Relaxed structures: CdZnSeTe

The amount of Sb in CdZnSeTe was varied, by putting it in place of one Te atom (next to 3 Cd and 1 Zn) in cells of 32 and 16 atoms. In each cell the atoms and the lattice relaxed.

Sb substituting for Te (next to 3 Cd and 1 Zn) in CdZnSeTe (P3m1), 12.5% Sb, spin-polarized, relaxed in PBE (VASP):
{"group": "P3m1", "cell": {"a": 8.673, "c": 14.543}, "sites": [["Cd", "1a", 0, 0, 0.2455], ["Cd", "1b", "1/3", "2/3", 0.4998], ["Cd", "3d", 0.0029, 0.5015, 0.246], ["Cd", "3d", 0.3242, 0.1621, 0.4927], ["Sb", "1a", 0, 0, 0.5841], ["Se", "1b", "1/3", "2/3", 0.3155], ["Se", "1b", "1/3", "2/3", 0.8128], ["Se", "3d", 0.3343, 0.1672, 0.3104], ["Se", "3d", 0.3348, 0.1674, 0.8153], ["Te", "1a", 0, 0, 0.0492], ["Te", "3d", 0.0012, 0.5006, 0.0499], ["Te", "3d", 0.5023, 0.0047, 0.5806], ["Zn", "1a", 0, 0, 0.7647], ["Zn", "1b", "1/3", "2/3", 0.9844], ["Zn", "3d", 0.3343, 0.1671, 0.9865], ["Zn", "3d", 0.501, 0.002, 0.7667]]}

Sb substituting for Te (next to 3 Cd and 1 Zn) in CdZnSeTe (P3m1), 25% Sb, spin-polarized, relaxed in PBE (VASP):
16
Lattice="2.1583 -3.7383 0 -4.3166 0 0 0 0 -29.2476" pbc="T T T"
Zn -2.158 -1.246 -28.993
Se -2.158 -1.246 -26.504
Zn 0 -2.492 -25.788
Te 0 -2.492 -23.12
Cd -2.158 -1.246 -21.877
Se -2.158 -1.246 -19.224
Cd 0 -2.492 -18.249
Te 0 -2.492 -15.406
Zn -2.158 -1.246 -14.462
Se -2.158 -1.246 -11.98
Zn 0 -2.492 -11.231
Sb 0 -2.492 -8.556
Cd -2.158 -1.246 -7.173
Se -2.158 -1.246 -4.511
Cd 0 -2.492 -3.536
Te 0 -2.492 -0.685
